Relaxed structures: LaVO4

In LaVO4, a fraction x of the La atoms was replaced by Sc. Every composition used one cell of 12 atoms with 2 of these sites, and the atoms and the lattice relaxed.

LaVO4 (I41/amd), relaxed in HSE06 (VASP):
{"group": "I4_1/amd", "origin": 2, "cell": {"a": 7.459, "c": 6.517}, "sites": [["La", "4b", 0, 0.25, 0.375], ["O", "16h", 0, 0.0738, 0.7088], ["V", "4a", 0, 0.25, 0.875]]}

LaVO4 (I41/amd), relaxed in PBEsol+U (Quantum ESPRESSO):
{"group": "I4_1/amd", "origin": 2, "cell": {"a": 7.437, "c": 6.495}, "sites": [["La", "4b", 0, 0.25, 0.375], ["O", "16h", 0, 0.0725, 0.7067], ["V", "4a", 0, 0.25, 0.875]]}

LaScV2O8 (I-4m2), relaxed in PBEsol (GPAW):
{"group": "I-4m2", "cell": {"a": 7.139, "c": 6.256}, "sites": [["La", "2a", 0, 0, 0], ["O", "8i", 0, 0.1931, 0.3359], ["O", "8i", 0, 0.3252, 0.9357], ["Sc", "2c", 0, 0.5, 0.25], ["V", "2b", 0, 0, 0.5], ["V", "2d", 0, 0.5, 0.75]]}

LaScV2O8 (I-4m2), relaxed in PBEsol+U (Quantum ESPRESSO):
{"group": "I-4m2", "cell": {"a": 7.141, "c": 6.259}, "sites": [["La", "2a", 0, 0, 0], ["O", "8i", 0, 0.1928, 0.3355], ["O", "8i", 0, 0.3254, 0.9362], ["Sc", "2c", 0, 0.5, 0.25], ["V", "2b", 0, 0, 0.5], ["V", "2d", 0, 0.5, 0.75]]}

ScVO4 (I41/amd), relaxed in HSE06 (VASP):
{"group": "I4_1/amd", "origin": 2, "cell": {"a": 6.788, "c": 6.109}, "sites": [["O", "16h", 0, 0.0581, 0.6977], ["Sc", "4b", 0, 0.25, 0.375], ["V", "4a", 0, 0.25, 0.875]]}

ScVO4 (I41/amd), relaxed in PBEsol+U (Quantum ESPRESSO):
{"group": "I4_1/amd", "origin": 2, "cell": {"a": 6.772, "c": 6.079}, "sites": [["O", "16h", 0, 0.0567, 0.6954], ["Sc", "4b", 0, 0.25, 0.375], ["V", "4a", 0, 0.25, 0.875]]}
